Relaxed structures: InMnVF6

One point defect at a time was put into InMnVF6: F vacancy; F interstitial; Mn interstitial. The perfect cell has 27 atoms. Its lattice was held, and the atoms relaxed.

InMnVF6 (P312), spin-polarized, relaxed in r2SCAN:
{"group": "P312", "cell": {"a": 5.489, "c": 5.725}, "sites": [["F", "6l", 0.355, 0.0539, 0.1878], ["In", "1d", "1/3", "2/3", 0.5], ["Mn", "1a", 0, 0, 0], ["V", "1e", "2/3", "1/3", 0]]}

InMnVF6 (P312), spin-polarized, relaxed in PBEsol:
{"group": "P312", "cell": {"a": 5.476, "c": 5.698}, "sites": [["F", "6l", 0.3548, 0.0538, 0.1878], ["In", "1d", "1/3", "2/3", 0.5], ["Mn", "1a", 0, 0, 0], ["V", "1e", "2/3", "1/3", 0]]}

A neutral F vacancy in InMnVF6 (P312), 27-atom cell, spin-polarized, relaxed in r2SCAN:
26
Lattice="-2.7445 -4.7535 5.7251 5.4889 0 5.7251 -2.7445 4.7535 5.7251" pbc="T T T"
F 0.699 -1.621 4.595
F 3.507 0.207 4.557
F -1.781 0.315 4.611
F 1.039 1.488 4.715
F -1.996 3.109 4.65
F -1.596 -3.479 4.882
V 2.682 1.611 5.744
Mn -0.037 -0.01 5.778
F 1.78 0.235 6.846
F -0.567 -1.706 6.898
F -1.124 1.397 6.874
In 2.765 -1.535 8.49
In -2.721 -1.559 8.626
In -0.094 3.109 8.632
F 0.666 -1.72 10.347
F 1.061 1.538 10.285
F -1.773 0.154 10.409
Mn 2.534 4.713 11.257
Mn 0.069 -0.011 11.406
V 2.756 1.597 11.422
V -2.599 1.617 11.462
F 1.575 -3.439 12.489
F 1.823 0.289 12.495
F -0.938 1.477 12.521
F 2.059 3.117 12.484
F -0.61 -1.643 12.593

A neutral F vacancy in InMnVF6 (P312), 27-atom cell, spin-polarized, relaxed in PBEsol:
26
Lattice="-2.738 -4.7424 5.6979 5.476 0 5.6979 -2.738 4.7424 5.6979" pbc="T T T"
F 0.468 -1.631 4.461
F 3.584 0.21 4.511
F -1.849 0.294 4.608
F 1.065 1.444 4.61
F -2.03 3.117 4.594
F -1.553 -3.43 4.795
Mn -0.043 0.009 5.69
V 2.696 1.568 5.679
F 1.789 0.174 6.73
F -0.555 -1.684 6.836
F -1.088 1.45 6.775
In -2.727 -1.563 8.559
In 2.806 -1.518 8.554
In -0.039 3.066 8.574
F 0.716 -1.695 10.33
F -1.72 0.219 10.354
F 1.035 1.541 10.355
Mn 0.065 -0.049 11.426
V -2.576 1.637 11.4
V 2.728 1.628 11.404
F 1.615 -3.391 12.426
F -0.668 -1.704 12.511
F 1.791 0.314 12.514
F 2.151 3.166 12.489
F -1.099 1.317 12.584
Mn -0.143 -0.003 16.925

A neutral F interstitial in InMnVF6 (P312), 27-atom cell, spin-polarized, relaxed in r2SCAN:
28
Lattice="-2.7445 -4.7535 5.7251 5.4889 0 5.7251 -2.7445 4.7535 5.7251" pbc="T T T"
Mn -0.082 -0.025 0.169
F 0.522 -1.715 4.451
F -1.979 0.345 4.539
F 1.298 1.388 4.561
F -1.786 -3.351 4.709
F 3.618 0.115 4.823
F -2.125 3.056 4.776
Mn -0.096 0.055 5.445
V -0.154 -3.147 5.632
V 2.723 1.496 5.878
F -0.718 -1.632 6.609
F -1.239 1.302 6.739
F 1.499 0.291 6.785
F -1.06 -4.337 6.91
F 4.018 0.99 7.152
In -2.368 -1.48 8.544
In -0.054 3.12 8.547
In 2.154 -1.525 8.553
F -0.159 -0.749 9.123
F 1.035 1.57 10.313
F -2.189 0.161 10.364
F 1.168 -1.98 10.906
Mn -0.095 -0.094 11.075
V 2.633 1.58 11.431
F -1.216 1.408 12.228
F -0.843 -1.678 12.345
F 1.661 0.293 12.355
F 2.065 2.958 12.595

A neutral F interstitial in InMnVF6 (P312), 27-atom cell, spin-polarized, relaxed in PBEsol:
28
Lattice="-2.738 -4.7424 5.6979 5.476 0 5.6979 -2.738 4.7424 5.6979" pbc="T T T"
F 0.508 -1.714 4.452
F -1.957 0.351 4.511
F 1.294 1.382 4.541
F -1.78 -3.353 4.682
F -2.125 3.051 4.737
F 3.621 0.107 4.795
Mn -0.098 0.054 5.438
V -0.16 -3.138 5.618
Mn 5.392 -0.043 5.848
V 2.726 1.495 5.832
F -0.749 -1.625 6.581
F 1.522 0.275 6.736
F -1.212 1.335 6.692
F -1.074 -4.348 6.865
F 4.028 1.009 7.101
In -2.41 -1.493 8.516
In 2.179 -1.514 8.503
In -0.057 3.113 8.482
F -0.143 -0.726 9.083
F -2.178 0.158 10.335
F 1.016 1.571 10.291
F 1.171 -1.977 10.851
Mn -0.1 -0.098 11.009
V 2.624 1.573 11.379
F -1.241 1.404 12.204
F -0.826 -1.674 12.29
F 1.662 0.284 12.309
F 2.057 2.96 12.541

A neutral Mn interstitial in InMnVF6 (P312), 27-atom cell, spin-polarized, relaxed in r2SCAN:
{"group": "R32", "cell": {"a": 9.507, "c": 17.175}, "sites": [["F", "18f", 0.0525, 0.8661, 0.5898], ["F", "18f", 0.0861, 0.865, 0.9372], ["F", "18f", 0.0878, 0.8723, 0.2664], ["In", "9e", 0, 0.3676, 0.5], ["Mn", "3a", 0, 0, 0], ["Mn", "3b", 0, 0, 0.5], ["Mn", "6c", 0, 0, 0.3235], ["V", "9d", 0, 0.6579, 0]]}

A neutral Mn interstitial in InMnVF6 (P312), 27-atom cell, spin-polarized, relaxed in PBEsol:
{"group": "R32", "cell": {"a": 9.485, "c": 17.094}, "sites": [["F", "18f", 0.0529, 0.8657, 0.5892], ["F", "18f", 0.0851, 0.8642, 0.937], ["F", "18f", 0.0893, 0.8729, 0.267], ["In", "9e", 0, 0.3636, 0.5], ["Mn", "3a", 0, 0, 0], ["Mn", "3b", 0, 0, 0.5], ["Mn", "6c", 0, 0, 0.3232], ["V", "9d", 0, 0.6581, 0]]}
